Relaxed structures: MgGa2SnN4

In MgGa2SnN4, every Sn atom was replaced by Ge or Pb. Each began in the structure of MgGa2SnN4, and the atoms and the lattice relaxed within its symmetry.

MgGa2SnN4 (I-42m), relaxed in PBEsol (our DFT code):
{"group": "I-42m", "cell": {"a": 4.643, "c": 9.334}, "sites": [["Ga", "4d", 0, 0.5, 0.25], ["Mg", "2a", 0, 0, 0], ["N", "8i", 0.2498, 0.2498, 0.8662], ["Sn", "2b", 0, 0, 0.5]]}

MgGa2SnN4 (I-42m), relaxed in WC (GPAW):
{"group": "I-42m", "cell": {"a": 4.675, "c": 9.372}, "sites": [["Ga", "4d", 0, 0.5, 0.25], ["Mg", "2a", 0, 0, 0], ["N", "8i", 0.2498, 0.2498, 0.3686], ["Sn", "2b", 0, 0, 0.5]]}

MgGa2SnN4 (I-42m), relaxed in r2SCAN+rVV10 (our DFT code):
{"group": "I-42m", "cell": {"a": 4.632, "c": 9.315}, "sites": [["Ga", "4d", 0, 0.5, 0.25], ["Mg", "2a", 0, 0, 0], ["N", "8i", 0.2497, 0.2497, 0.8664], ["Sn", "2b", 0, 0, 0.5]]}

MgGa2SnN4 (I-42m), relaxed in TM (VASP):
{"group": "I-42m", "cell": {"a": 4.651, "c": 9.319}, "sites": [["Ga", "4d", 0, 0.5, 0.25], ["Mg", "2a", 0, 0, 0], ["N", "8i", 0.2484, 0.2484, 0.8666], ["Sn", "2b", 0, 0, 0.5]]}

MgGa2SnN4 (I-42m), relaxed in LDA (CP2K):
{"group": "I-42m", "cell": {"a": 4.623, "c": 9.227}, "sites": [["Ga", "4d", 0, 0.5, 0.25], ["Mg", "2a", 0, 0, 0], ["N", "8i", 0.2476, 0.2476, 0.3672], ["Sn", "2b", 0, 0, 0.5]]}

MgGa2GeN4 (I-42m), relaxed in PBEsol (our DFT code):
{"group": "I-42m", "cell": {"a": 4.58, "c": 8.814}, "sites": [["Ga", "4d", 0, 0.5, 0.25], ["Ge", "2b", 0, 0, 0.5], ["Mg", "2a", 0, 0, 0], ["N", "8i", 0.2322, 0.2322, 0.3739]]}

MgGa2GeN4 (I-42m), relaxed in WC (GPAW):
{"group": "I-42m", "cell": {"a": 4.617, "c": 8.879}, "sites": [["Ga", "4d", 0, 0.5, 0.25], ["Ge", "2b", 0, 0, 0.5], ["Mg", "2a", 0, 0, 0], ["N", "8i", 0.2329, 0.2329, 0.3759]]}

MgGa2GeN4 (I-42m), relaxed in r2SCAN+rVV10 (our DFT code):
{"group": "I-42m", "cell": {"a": 4.566, "c": 8.795}, "sites": [["Ga", "4d", 0, 0.5, 0.25], ["Ge", "2b", 0, 0, 0.5], ["Mg", "2a", 0, 0, 0], ["N", "8i", 0.2321, 0.2321, 0.3742]]}

MgGa2GeN4 (I-42m), relaxed in TM (VASP):
{"group": "I-42m", "cell": {"a": 4.584, "c": 8.821}, "sites": [["Ga", "4d", 0, 0.5, 0.25], ["Ge", "2b", 0, 0, 0.5], ["Mg", "2a", 0, 0, 0], ["N", "8i", 0.2328, 0.2328, 0.3746]]}

MgGa2GeN4 (I-42m), relaxed in LDA (CP2K):
{"group": "I-42m", "cell": {"a": 4.557, "c": 8.729}, "sites": [["Ga", "4d", 0, 0.5, 0.25], ["Ge", "2b", 0, 0, 0.5], ["Mg", "2a", 0, 0, 0], ["N", "8i", 0.2301, 0.2301, 0.3747]]}

MgGa2PbN4 (I-42m), relaxed in PBEsol (our DFT code):
{"group": "I-42m", "cell": {"a": 4.676, "c": 9.568}, "sites": [["Ga", "4d", 0, 0.5, 0.25], ["Mg", "2a", 0, 0, 0], ["N", "8i", 0.2396, 0.2396, 0.8617], ["Pb", "2b", 0, 0, 0.5]]}

MgGa2PbN4 (I-42m), relaxed in WC (GPAW):
{"group": "I-42m", "cell": {"a": 4.709, "c": 9.602}, "sites": [["Ga", "4d", 0, 0.5, 0.25], ["Mg", "2a", 0, 0, 0], ["N", "8i", 0.2401, 0.2401, 0.8641], ["Pb", "2b", 0, 0, 0.5]]}

MgGa2PbN4 (I-42m), relaxed in r2SCAN+rVV10 (our DFT code):
{"group": "I-42m", "cell": {"a": 4.665, "c": 9.547}, "sites": [["Ga", "4d", 0, 0.5, 0.25], ["Mg", "2a", 0, 0, 0], ["N", "8i", 0.2392, 0.2392, 0.8618], ["Pb", "2b", 0, 0, 0.5]]}

MgGa2PbN4 (I-42m), relaxed in TM (VASP):
{"group": "I-42m", "cell": {"a": 4.682, "c": 9.582}, "sites": [["Ga", "4d", 0, 0.5, 0.25], ["Mg", "2a", 0, 0, 0], ["N", "8i", 0.2377, 0.2377, 0.8619], ["Pb", "2b", 0, 0, 0.5]]}

MgGa2PbN4 (I-42m), relaxed in LDA (CP2K):
{"group": "I-42m", "cell": {"a": 4.651, "c": 9.419}, "sites": [["Ga", "4d", 0, 0.5, 0.25], ["Mg", "2a", 0, 0, 0], ["N", "8i", 0.244, 0.244, 0.8634], ["Pb", "2b", 0, 0, 0.5]]}

MgGa2GeN4 (I-42m), held on the lattice of MgGa2SnN4, relaxed in r2SCAN (our DFT code):
{"group": "I-42m", "cell": {"a": 4.643, "c": 9.333}, "sites": [["Ga", "4d", 0, 0.5, 0.25], ["Ge", "2b", 0, 0, 0.5], ["Mg", "2a", 0, 0, 0], ["N", "8i", 0.2304, 0.2304, 0.374]]}

MgGa2GeN4 (I-42m), held on the lattice of MgGa2SnN4, relaxed in PBEsol (our DFT code):
{"group": "I-42m", "cell": {"a": 4.643, "c": 9.334}, "sites": [["Ga", "4d", 0, 0.5, 0.25], ["Ge", "2b", 0, 0, 0.5], ["Mg", "2a", 0, 0, 0], ["N", "8i", 0.2307, 0.2307, 0.3738]]}

MgGa2GeN4 (I-42m), held on the lattice of MgGa2SnN4, relaxed in WC (GPAW):
{"group": "I-42m", "cell": {"a": 4.675, "c": 9.372}, "sites": [["Ga", "4d", 0, 0.5, 0.25], ["Ge", "2b", 0, 0, 0.5], ["Mg", "2a", 0, 0, 0], ["N", "8i", 0.2312, 0.2312, 0.3753]]}

MgGa2GeN4 (I-42m), held on the lattice of MgGa2SnN4, relaxed in r2SCAN+rVV10 (our DFT code):
{"group": "I-42m", "cell": {"a": 4.632, "c": 9.315}, "sites": [["Ga", "4d", 0, 0.5, 0.25], ["Ge", "2b", 0, 0, 0.5], ["Mg", "2a", 0, 0, 0], ["N", "8i", 0.2306, 0.2306, 0.374]]}

MgGa2GeN4 (I-42m), held on the lattice of MgGa2SnN4, relaxed in TM (VASP):
{"group": "I-42m", "cell": {"a": 4.652, "c": 9.319}, "sites": [["Ga", "4d", 0, 0.5, 0.25], ["Ge", "2b", 0, 0, 0.5], ["Mg", "2a", 0, 0, 0], ["N", "8i", 0.2313, 0.2313, 0.3745]]}

MgGa2GeN4 (I-42m), held on the lattice of MgGa2SnN4, relaxed in LDA (CP2K):
{"group": "I-42m", "cell": {"a": 4.624, "c": 9.227}, "sites": [["Ga", "4d", 0, 0.5, 0.25], ["Ge", "2b", 0, 0, 0.5], ["Mg", "2a", 0, 0, 0], ["N", "8i", 0.2287, 0.2287, 0.3744]]}
